Relaxed structures: YScN2

One point defect at a time was put into YScN2: N vacancy (next to 4 Sc and 2 Y); O interstitial. The perfect cell has 32 atoms. Its lattice was held, and the atoms relaxed.

A neutral N vacancy (next to 4 Sc and 2 Y) in YScN2 (Pmmn), 32-atom cell, relaxed in r2SCAN (VASP):
{"group": "Fmm2", "cell": {"a": 9.47, "b": 13.273, "c": 13.326}, "sites": [["N", "4a", 0, 0, 0.1795], ["N", "4a", 0, 0, 0.4438], ["N", "4a", 0, 0, 0.6818], ["N", "8c", 0, 0.2492, 0.9441], ["N", "8c", 0, 0.2498, 0.6814], ["N", "16e", 0.2492, 0.1249, 0.0558], ["N", "16e", 0.2497, 0.1245, 0.8191], ["Sc", "8b", 0.25, 0.25, 0.4401], ["Sc", "8c", 0, 0.1253, 0.5604], ["Sc", "8c", 0, 0.1308, 0.0638], ["Sc", "8d", 0.2375, 0, 0.4398], ["Y", "8b", 0.25, 0.25, 0.1848], ["Y", "8c", 0, 0.1256, 0.3149], ["Y", "8c", 0, 0.127, 0.8126], ["Y", "8d", 0.2491, 0, 0.1839]]}

A neutral N vacancy (next to 4 Sc and 2 Y) in YScN2 (Pmmn), 32-atom cell, relaxed in LDA (VASP):
{"group": "Fmm2", "cell": {"a": 9.318, "b": 13.066, "c": 13.118}, "sites": [["N", "4a", 0, 0, 0.1792], ["N", "4a", 0, 0, 0.4441], ["N", "4a", 0, 0, 0.6816], ["N", "8c", 0, 0.2491, 0.9444], ["N", "8c", 0, 0.2497, 0.6812], ["N", "16e", 0.249, 0.1249, 0.0555], ["N", "16e", 0.2496, 0.1244, 0.8195], ["Sc", "8b", 0.25, 0.25, 0.4401], ["Sc", "8c", 0, 0.1253, 0.5604], ["Sc", "8c", 0, 0.131, 0.0637], ["Sc", "8d", 0.2371, 0, 0.4397], ["Y", "8b", 0.25, 0.25, 0.1849], ["Y", "8c", 0, 0.1256, 0.3147], ["Y", "8c", 0, 0.1269, 0.8127], ["Y", "8d", 0.249, 0, 0.1838]]}

A neutral O interstitial in YScN2 (Pmmn), 32-atom cell, relaxed in r2SCAN (VASP):
33
Lattice="-6.6363 4.7349 0 6.6363 4.7349 0 0 -4.7349 -6.6628" pbc="T T T"
Y 1.647 -2.367 -5.91
Y -1.709 2.367 -5.868
N -4.998 -0.004 -5.796
N -1.679 0.011 -5.773
N 1.638 0.004 -5.796
N 4.957 -0.011 -5.773
Y -1.611 -2.367 -5.739
Y 1.605 2.367 -5.654
Sc -3.342 0.015 -4.172
Sc -0.054 0.015 -4.178
Sc 3.294 -0.015 -4.172
Sc -0.054 4.72 -4.178
N -0.046 -2.367 -4.14
N -3.376 2.367 -4.125
N -0.049 2.367 -4.13
N 3.287 2.367 -4.108
Sc -5.109 2.367 -2.807
N 1.622 0.007 -2.661
N 1.622 4.728 -2.661
N -1.686 0.004 -2.645
Sc -1.583 2.367 -2.626
N -1.686 4.73 -2.645
Sc 1.655 2.367 -2.532
Sc 4.921 2.367 -2.536
O -4.284 2.367 -1.002
N 0.016 2.367 -0.976
N 3.255 2.367 -0.968
N -0.225 7.102 -0.978
Y -0.032 -0.036 -0.921
N -2.847 2.367 -0.903
Y -3.364 4.665 -0.922
Y -0.032 4.771 -0.921
Y 3.272 4.805 -0.922

A neutral O interstitial in YScN2 (Pmmn), 32-atom cell, relaxed in LDA (VASP):
33
Lattice="-6.5328 4.6592 0 6.5328 4.6592 0 0 -4.6592 -6.5591" pbc="T T T"
Y 1.624 -2.33 -5.819
Y -1.673 2.33 -5.772
Y -1.58 -2.33 -5.671
N -4.917 -0.001 -5.699
N -1.649 0.009 -5.682
N 1.616 0.001 -5.699
N 4.884 -0.009 -5.682
Y 1.595 2.33 -5.557
N -0.059 -2.33 -4.068
Sc -3.284 0.013 -4.109
Sc -0.052 0.014 -4.114
Sc 3.248 -0.013 -4.109
N -3.318 2.33 -4.066
N -0.05 2.33 -4.056
Sc -0.052 4.645 -4.114
N 3.242 2.33 -4.029
Sc -5.017 2.33 -2.784
N -1.657 0.009 -2.602
N 1.602 0.01 -2.626
Sc -1.56 2.33 -2.574
N 1.602 4.65 -2.626
N -1.657 4.651 -2.602
Sc 1.633 2.33 -2.498
Sc 4.854 2.33 -2.508
N -0.001 2.33 -0.96
N 3.203 2.33 -0.952
N -0.226 6.989 -0.963
O 2.277 6.989 -0.991
Y -0.024 -0.04 -0.908
N -2.853 2.33 -0.877
Y -3.313 4.602 -0.907
Y -0.024 4.699 -0.908
Y 3.219 4.716 -0.907
